Relaxed structures: V4W

In V4W, every V atom was replaced by Ti, Nb or Ta. Each began in the structure of V4W, and the atoms and the lattice relaxed within its symmetry.

V4W (R-3m), relaxed in optB88-vdW (VASP):
{"group": "R-3m", "cell": {"a": 4.27, "c": 13.148}, "sites": [["V", "6c", 0, 0, 0.1983], ["V", "6c", 0, 0, 0.4014], ["W", "3a", 0, 0, 0]]}

V4W (R-3m), relaxed in rMS-RPBEl (VASP):
{"group": "R-3m", "cell": {"a": 4.281, "c": 13.082}, "sites": [["V", "6c", 0, 0, 0.199], ["V", "6c", 0, 0, 0.4013], ["W", "3a", 0, 0, 0]]}

V4W (R-3m), relaxed in HSE06 (our DFT code):
{"group": "R-3m", "cell": {"a": 4.231, "c": 13.157}, "sites": [["V", "6c", 0, 0, 0.1967], ["V", "6c", 0, 0, 0.4008], ["W", "3a", 0, 0, 0]]}

V4W (R-3m), relaxed in LDA (SIESTA):
{"group": "R-3m", "cell": {"a": 4.209, "c": 12.932}, "sites": [["V", "6c", 0, 0, 0.1984], ["V", "6c", 0, 0, 0.4014], ["W", "3a", 0, 0, 0]]}

Ti4W (R-3m), unstable to distortion according to a learned potential, relaxed in r2SCAN (our DFT code):
{"group": "R-3m", "cell": {"a": 4.582, "c": 13.8}, "sites": [["Ti", "6c", 0, 0, 0.1825], ["Ti", "6c", 0, 0, 0.3969], ["W", "3a", 0, 0, 0]]}

Ti4W (R-3m), unstable to distortion according to a learned potential, relaxed in PBEsol (our DFT code):
{"group": "R-3m", "cell": {"a": 4.522, "c": 13.74}, "sites": [["Ti", "6c", 0, 0, 0.1839], ["Ti", "6c", 0, 0, 0.3974], ["W", "3a", 0, 0, 0]]}

Ti4W (R-3m), unstable to distortion according to a learned potential, relaxed in optB88-vdW (VASP):
{"group": "R-3m", "cell": {"a": 4.547, "c": 13.936}, "sites": [["Ti", "6c", 0, 0, 0.1826], ["Ti", "6c", 0, 0, 0.398], ["W", "3a", 0, 0, 0]]}

Ti4W (R-3m), unstable to distortion according to a learned potential, relaxed in r2SCAN+SOC (our DFT code):
{"group": "R-3m", "cell": {"a": 4.579, "c": 13.799}, "sites": [["Ti", "6c", 0, 0, 0.1828], ["Ti", "6c", 0, 0, 0.397], ["W", "3a", 0, 0, 0]]}

Ti4W (R-3m), unstable to distortion according to a learned potential, relaxed in HSE06 (our DFT code):
{"group": "R-3m", "cell": {"a": 4.599, "c": 13.661}, "sites": [["Ti", "6c", 0, 0, 0.1806], ["Ti", "6c", 0, 0, 0.3972], ["W", "3a", 0, 0, 0]]}

Ti4W (R-3m), unstable to distortion according to a learned potential, relaxed in LDA (SIESTA):
{"group": "R-3m", "cell": {"a": 4.477, "c": 13.66}, "sites": [["Ti", "6c", 0, 0, 0.1841], ["Ti", "6c", 0, 0, 0.3977], ["W", "3a", 0, 0, 0]]}

Nb4W (R-3m), relaxed in r2SCAN (our DFT code):
{"group": "R-3m", "cell": {"a": 4.602, "c": 14.314}, "sites": [["Nb", "6c", 0, 0, 0.1968], ["Nb", "6c", 0, 0, 0.3974], ["W", "3a", 0, 0, 0]]}

Nb4W (R-3m), relaxed in PBEsol (our DFT code):
{"group": "R-3m", "cell": {"a": 4.568, "c": 14.163}, "sites": [["Nb", "6c", 0, 0, 0.1976], ["Nb", "6c", 0, 0, 0.3978], ["W", "3a", 0, 0, 0]]}

Nb4W (R-3m), relaxed in optB88-vdW (VASP):
{"group": "R-3m", "cell": {"a": 4.604, "c": 14.349}, "sites": [["Nb", "6c", 0, 0, 0.1972], ["Nb", "6c", 0, 0, 0.3977], ["W", "3a", 0, 0, 0]]}

Nb4W (R-3m), relaxed in r2SCAN+SOC (our DFT code):
{"group": "R-3m", "cell": {"a": 4.603, "c": 14.31}, "sites": [["Nb", "6c", 0, 0, 0.1968], ["Nb", "6c", 0, 0, 0.3974], ["W", "3a", 0, 0, 0]]}

Nb4W (R-3m), relaxed in HSE06 (our DFT code):
{"group": "R-3m", "cell": {"a": 4.579, "c": 14.318}, "sites": [["Nb", "6c", 0, 0, 0.1959], ["Nb", "6c", 0, 0, 0.397], ["W", "3a", 0, 0, 0]]}

Nb4W (R-3m), relaxed in LDA (SIESTA):
{"group": "R-3m", "cell": {"a": 4.541, "c": 14.107}, "sites": [["Nb", "6c", 0, 0, 0.1977], ["Nb", "6c", 0, 0, 0.3978], ["W", "3a", 0, 0, 0]]}

Ta4W (R-3m), relaxed in r2SCAN (our DFT code):
{"group": "R-3m", "cell": {"a": 4.627, "c": 14.184}, "sites": [["Ta", "6c", 0, 0, 0.1951], ["Ta", "6c", 0, 0, 0.3974], ["W", "3a", 0, 0, 0]]}

Ta4W (R-3m), relaxed in PBEsol (our DFT code):
{"group": "R-3m", "cell": {"a": 4.593, "c": 14.117}, "sites": [["Ta", "6c", 0, 0, 0.1959], ["Ta", "6c", 0, 0, 0.3975], ["W", "3a", 0, 0, 0]]}

Ta4W (R-3m), relaxed in optB88-vdW (VASP):
{"group": "R-3m", "cell": {"a": 4.636, "c": 14.259}, "sites": [["Ta", "6c", 0, 0, 0.1957], ["Ta", "6c", 0, 0, 0.3975], ["W", "3a", 0, 0, 0]]}

Ta4W (R-3m), relaxed in rMS-RPBEl (VASP):
{"group": "R-3m", "cell": {"a": 4.607, "c": 14.157}, "sites": [["Ta", "6c", 0, 0, 0.1958], ["Ta", "6c", 0, 0, 0.3975], ["W", "3a", 0, 0, 0]]}

Ta4W (R-3m), relaxed in r2SCAN+SOC (our DFT code):
{"group": "R-3m", "cell": {"a": 4.627, "c": 14.191}, "sites": [["Ta", "6c", 0, 0, 0.1951], ["Ta", "6c", 0, 0, 0.3974], ["W", "3a", 0, 0, 0]]}

Ta4W (R-3m), relaxed in HSE06 (our DFT code):
{"group": "R-3m", "cell": {"a": 4.63, "c": 14.208}, "sites": [["Ta", "6c", 0, 0, 0.1938], ["Ta", "6c", 0, 0, 0.3971], ["W", "3a", 0, 0, 0]]}

Ta4W (R-3m), relaxed in LDA (SIESTA):
{"group": "R-3m", "cell": {"a": 4.551, "c": 14.014}, "sites": [["Ta", "6c", 0, 0, 0.1963], ["Ta", "6c", 0, 0, 0.3977], ["W", "3a", 0, 0, 0]]}

Ta4W (R-3m), held on the lattice of V4W, relaxed in r2SCAN (our DFT code):
{"group": "R-3m", "cell": {"a": 4.274, "c": 13.064}, "sites": [["Ta", "6c", 0, 0, 0.1979], ["Ta", "6c", 0, 0, 0.3983], ["W", "3a", 0, 0, 0]]}

Ta4W (R-3m), held on the lattice of V4W, relaxed in PBEsol (our DFT code):
{"group": "R-3m", "cell": {"a": 4.239, "c": 13.003}, "sites": [["Ta", "6c", 0, 0, 0.1984], ["Ta", "6c", 0, 0, 0.3986], ["W", "3a", 0, 0, 0]]}

Ta4W (R-3m), held on the lattice of V4W, relaxed in optB88-vdW (VASP):
{"group": "R-3m", "cell": {"a": 4.27, "c": 13.148}, "sites": [["Ta", "6c", 0, 0, 0.1982], ["Ta", "6c", 0, 0, 0.3985], ["W", "3a", 0, 0, 0]]}

Ta4W (R-3m), held on the lattice of V4W, relaxed in r2SCAN+SOC (our DFT code):
{"group": "R-3m", "cell": {"a": 4.27, "c": 13.071}, "sites": [["Ta", "6c", 0, 0, 0.1979], ["Ta", "6c", 0, 0, 0.3983], ["W", "3a", 0, 0, 0]]}

Ta4W (R-3m), held on the lattice of V4W, relaxed in HSE06 (our DFT code):
{"group": "R-3m", "cell": {"a": 4.231, "c": 13.155}, "sites": [["Ta", "6c", 0, 0, 0.1975], ["Ta", "6c", 0, 0, 0.3982], ["W", "3a", 0, 0, 0]]}

Ta4W (R-3m), held on the lattice of V4W, relaxed in LDA (SIESTA):
{"group": "R-3m", "cell": {"a": 4.209, "c": 12.932}, "sites": [["Ta", "6c", 0, 0, 0.1987], ["Ta", "6c", 0, 0, 0.3988], ["W", "3a", 0, 0, 0]]}
